Relaxed structures: Ga4PAs3

In Ga4PAs3, every Ga atom was replaced by Al or In. Each began in the structure of Ga4PAs3, and the atoms and the lattice relaxed within its symmetry.

Ga4PAs3 (Pmm2), relaxed in LDA (CP2K):
{"group": "Pmm2", "cell": {"a": 3.939, "b": 7.881, "c": 5.553}, "sites": [["As", "1b", 0, 0.5, 0.7502], ["As", "2h", 0.5, 0.2461, 0.2501], ["Ga", "1c", 0.5, 0, 0.513], ["Ga", "1d", 0.5, 0.5, 0.4957], ["Ga", "2g", 0, 0.2431, 0.9955], ["P", "1a", 0, 0, 0.75]]}

In4PAs3 (Pmm2), relaxed in PBEsol (VASP):
{"group": "Pmm2", "cell": {"a": 4.271, "b": 8.554, "c": 6.028}, "sites": [["As", "1b", 0, 0.5, 0.751], ["As", "2h", 0.5, 0.2463, 0.2502], ["In", "1c", 0.5, 0, 0.5119], ["In", "1d", 0.5, 0.5, 0.4959], ["In", "2g", 0, 0.2437, 0.9956], ["P", "1a", 0, 0, 0.7495]]}

Al4PAs3 (Pmm2), held on the lattice of Ga4PAs3, relaxed in PBEsol (VASP):
{"group": "Pmm2", "cell": {"a": 3.966, "b": 7.934, "c": 5.591}, "sites": [["Al", "1c", 0.5, 0, 0.5127], ["Al", "1d", 0.5, 0.5, 0.4959], ["Al", "2g", 0, 0.2433, 0.9956], ["As", "1b", 0, 0.5, 0.7507], ["As", "2h", 0.5, 0.246, 0.2501], ["P", "1a", 0, 0, 0.7495]]}

Al4PAs3 (Pmm2), held on the lattice of Ga4PAs3, relaxed in LDA (CP2K):
{"group": "Pmm2", "cell": {"a": 3.939, "b": 7.882, "c": 5.554}, "sites": [["Al", "1c", 0.5, 0, 0.512], ["Al", "1d", 0.5, 0.5, 0.4961], ["Al", "2g", 0, 0.2436, 0.9958], ["As", "1b", 0, 0.5, 0.7505], ["As", "2h", 0.5, 0.2462, 0.2501], ["P", "1a", 0, 0, 0.7497]]}
